Relaxed structures: Sr2Cu4ZnSi3

In Sr2Cu4ZnSi3, one Si atom in 9 (4-fold site) was replaced by Ga, Ge or As. All runs used one cell of 30 atoms, in which the atoms and the lattice relaxed.

Sr2Cu4ZnSi3 (C222), relaxed in r2SCAN:
{"group": "C222", "cell": {"a": 5.937, "b": 5.945, "c": 9.896}, "sites": [["Cu", "2a", 0, 0, 0], ["Cu", "2b", 0, 0.5, 0], ["Cu", "4k", 0.25, 0.25, 0.6289], ["Si", "2d", 0, 0, 0.5], ["Si", "4k", 0.25, 0.25, 0.876], ["Sr", "4k", 0.25, 0.25, 0.2455], ["Zn", "2c", 0, 0.5, 0.5]]}

Sr2Cu4ZnSi3 (C222), relaxed in PBEsol:
{"group": "C222", "cell": {"a": 5.886, "b": 5.893, "c": 9.82}, "sites": [["Cu", "2a", 0, 0, 0], ["Cu", "2b", 0, 0.5, 0], ["Cu", "4k", 0.25, 0.25, 0.6301], ["Si", "2d", 0, 0, 0.5], ["Si", "4k", 0.25, 0.25, 0.8755], ["Sr", "4k", 0.25, 0.25, 0.246], ["Zn", "2c", 0, 0.5, 0.5]]}

Ga substituting for Si (4-fold site) in Sr2Cu4ZnSi3 (C222), 1 in 9, relaxed in r2SCAN:
{"group": "C222", "cell": {"a": 5.966, "b": 17.893, "c": 9.887}, "sites": [["Cu", "2a", 0, 0, 0], ["Cu", "2b", 0, 0.5, 0], ["Cu", "4g", 0, 0.166, 0], ["Cu", "4g", 0, 0.3338, 0], ["Cu", "4k", 0.25, 0.25, 0.6308], ["Cu", "8l", 0.2418, 0.4133, 0.3699], ["Ga", "2d", 0, 0, 0.5], ["Si", "4h", 0, 0.3304, 0.5], ["Si", "4k", 0.25, 0.25, 0.8773], ["Si", "8l", 0.2499, 0.083, 0.1245], ["Sr", "4k", 0.25, 0.25, 0.2436], ["Sr", "8l", 0.2497, 0.4163, 0.7547], ["Zn", "2c", 0, 0.5, 0.5], ["Zn", "4h", 0, 0.1672, 0.5]]}

Ga substituting for Si (4-fold site) in Sr2Cu4ZnSi3 (C222), 1 in 9, relaxed in PBEsol:
{"group": "C222", "cell": {"a": 5.913, "b": 17.732, "c": 9.819}, "sites": [["Cu", "2a", 0, 0, 0], ["Cu", "2b", 0, 0.5, 0], ["Cu", "4g", 0, 0.1661, 0], ["Cu", "4g", 0, 0.3338, 0], ["Cu", "4k", 0.25, 0.25, 0.6319], ["Cu", "8l", 0.2417, 0.4134, 0.3685], ["Ga", "2d", 0, 0, 0.5], ["Si", "4h", 0, 0.3305, 0.5], ["Si", "4k", 0.25, 0.25, 0.8769], ["Si", "8l", 0.2499, 0.083, 0.1247], ["Sr", "4k", 0.25, 0.25, 0.2442], ["Sr", "8l", 0.2499, 0.4164, 0.7543], ["Zn", "2c", 0, 0.5, 0.5], ["Zn", "4h", 0, 0.1671, 0.5]]}

Ge substituting for Si (4-fold site) in Sr2Cu4ZnSi3 (C222), 1 in 9, relaxed in r2SCAN:
{"group": "C222", "cell": {"a": 5.957, "b": 17.847, "c": 9.907}, "sites": [["Cu", "2a", 0, 0, 0], ["Cu", "2b", 0, 0.5, 0], ["Cu", "4g", 0, 0.1665, 0], ["Cu", "4g", 0, 0.3333, 0], ["Cu", "4k", 0.25, 0.25, 0.6305], ["Cu", "8l", 0.2444, 0.4145, 0.369], ["Ge", "2d", 0, 0, 0.5], ["Si", "4h", 0, 0.3324, 0.5], ["Si", "4k", 0.25, 0.25, 0.8767], ["Si", "8l", 0.2495, 0.4166, 0.1234], ["Sr", "4k", 0.25, 0.25, 0.2445], ["Sr", "8l", 0.2491, 0.0833, 0.7547], ["Zn", "2c", 0, 0.5, 0.5], ["Zn", "4h", 0, 0.1678, 0.5]]}

Ge substituting for Si (4-fold site) in Sr2Cu4ZnSi3 (C222), 1 in 9, relaxed in PBEsol:
{"group": "C222", "cell": {"a": 5.904, "b": 17.691, "c": 9.836}, "sites": [["Cu", "2a", 0, 0, 0], ["Cu", "2b", 0, 0.5, 0], ["Cu", "4g", 0, 0.1666, 0], ["Cu", "4g", 0, 0.3333, 0], ["Cu", "4k", 0.25, 0.25, 0.6314], ["Cu", "8l", 0.2445, 0.4146, 0.3678], ["Ge", "2d", 0, 0, 0.5], ["Si", "4h", 0, 0.3325, 0.5], ["Si", "4k", 0.25, 0.25, 0.8761], ["Si", "8l", 0.2496, 0.4166, 0.1238], ["Sr", "4k", 0.25, 0.25, 0.2451], ["Sr", "8l", 0.2492, 0.0833, 0.7543], ["Zn", "2c", 0, 0.5, 0.5], ["Zn", "4h", 0, 0.1676, 0.5]]}

As substituting for Si (4-fold site) in Sr2Cu4ZnSi3 (C222), 1 in 9, relaxed in r2SCAN:
{"group": "C222", "cell": {"a": 5.947, "b": 17.846, "c": 9.931}, "sites": [["As", "2d", 0, 0, 0.5], ["Cu", "2a", 0, 0, 0], ["Cu", "2b", 0, 0.5, 0], ["Cu", "4g", 0, 0.1651, 0], ["Cu", "4g", 0, 0.3353, 0], ["Cu", "4k", 0.25, 0.25, 0.6364], ["Cu", "8l", 0.2447, 0.4129, 0.3709], ["Si", "4h", 0, 0.3307, 0.5], ["Si", "4k", 0.25, 0.25, 0.88], ["Si", "8l", 0.249, 0.4171, 0.1246], ["Sr", "4k", 0.25, 0.25, 0.2408], ["Sr", "8l", 0.2475, 0.083, 0.7527], ["Zn", "2c", 0, 0.5, 0.5], ["Zn", "4h", 0, 0.1729, 0.5]]}

As substituting for Si (4-fold site) in Sr2Cu4ZnSi3 (C222), 1 in 9, relaxed in PBEsol:
{"group": "C222", "cell": {"a": 5.895, "b": 17.686, "c": 9.855}, "sites": [["As", "2d", 0, 0, 0.5], ["Cu", "2a", 0, 0, 0], ["Cu", "2b", 0, 0.5, 0], ["Cu", "4g", 0, 0.1652, 0], ["Cu", "4g", 0, 0.3351, 0], ["Cu", "4k", 0.25, 0.25, 0.6367], ["Cu", "8l", 0.2453, 0.4133, 0.3697], ["Si", "4h", 0, 0.331, 0.5], ["Si", "4k", 0.25, 0.25, 0.8795], ["Si", "8l", 0.2491, 0.4171, 0.125], ["Sr", "4k", 0.25, 0.25, 0.2417], ["Sr", "8l", 0.2479, 0.083, 0.7526], ["Zn", "2c", 0, 0.5, 0.5], ["Zn", "4h", 0, 0.1719, 0.5]]}
